Computed properties of Sr2RuCuO6 (R3)

Sr2RuCuO6 was built from Ca2RuAgO6 (R3) by replacing Ag by Cu, then replacing Ca by Sr.

How was it computed?
The geometry is from PBEsol (VASP, 520 eV cutoff) under symmetry constraints.

Computing times, on virtual CPUs of a shared Intel Xeon server
Method | k-points | One run
PBEsol (VASP) | 7×7×7 | not given
r2SCAN (VASP) | 7×7×7 | not given
HSE06 (VASP) | 4×4×4 | not given
PBEsol+DMFT (w2dynamics) | 8×8×8 | 16 min on 8 CPUs
One run is the wall time to compute the 10-atom cell from scratch, at fixed geometry with those k-points, plus any analysis of its bands, orbitals and charges, which differs between methods. DMFT's k-points and times are for primitive cells, which can have fewer atoms, and one run covers its bands and all the iterations of its loop.

A machine-learned potential finds that this structure, once disturbed, distorts and gains at least 12 meV per atom. PBEsol often misses the gap of magnetic compounds like this one. The density of states is a broadened average over interpolated bands, and can be 20% or more from the value at the Fermi level itself. The spins were started parallel, and another order may lie lower.

Where are the atoms?
The crystal is trigonal (R3). Its primitive cell in POSCAR format:
Sr2RuCuO6
1.0
2.7823 1.6063 4.4468
-2.7823 1.6063 4.4468
0 -3.2127 4.4468
O Sr Ru Cu
6 2 1 1
Direct
0.1982 0.7374 0.2893
0.7374 0.2893 0.1982
0.2893 0.1982 0.7374
0.2583 0.6713 0.7862
0.6713 0.7862 0.2583
0.7862 0.2583 0.6713
0.7311 0.7311 0.7311
0.231 0.231 0.231
0.4818 0.4818 0.4818
0.9765 0.9765 0.9765

What does the calculation predict?
Property | PBEsol
Formation energy (eV/atom) | −1.773
Spin moment per atom (μB) | 0.10
Volume per atom (Å³) | 11.92
Density of states within 0.4 eV of E_F (states/eV per atom) | 0.54

It has no band gap in PBEsol, and the states at the Fermi level are mainly Ru d, O p and Cu d. Dynamical mean-field theory (PBEsol+DMFT in w2dynamics; U = 9.4 eV and J = 0.98 eV on Cu d; U = 4.8 eV and J = 0.62 eV on Ru d; a static U of 8 eV on O p) describes the paramagnet at 600 K. Such results depend on U and J, and some true Mott insulators stay metals. The paramagnet is a bad metal, in which d electrons of Ru scatter too strongly to form quasiparticles, so it has no mass enhancement. It has unscreened d moments of up to 1.5 μB.

What is known of its stability?
The machine-learned potential SevenNet-l3i5 relaxes the crystal into a higher symmetry, or very nearly so.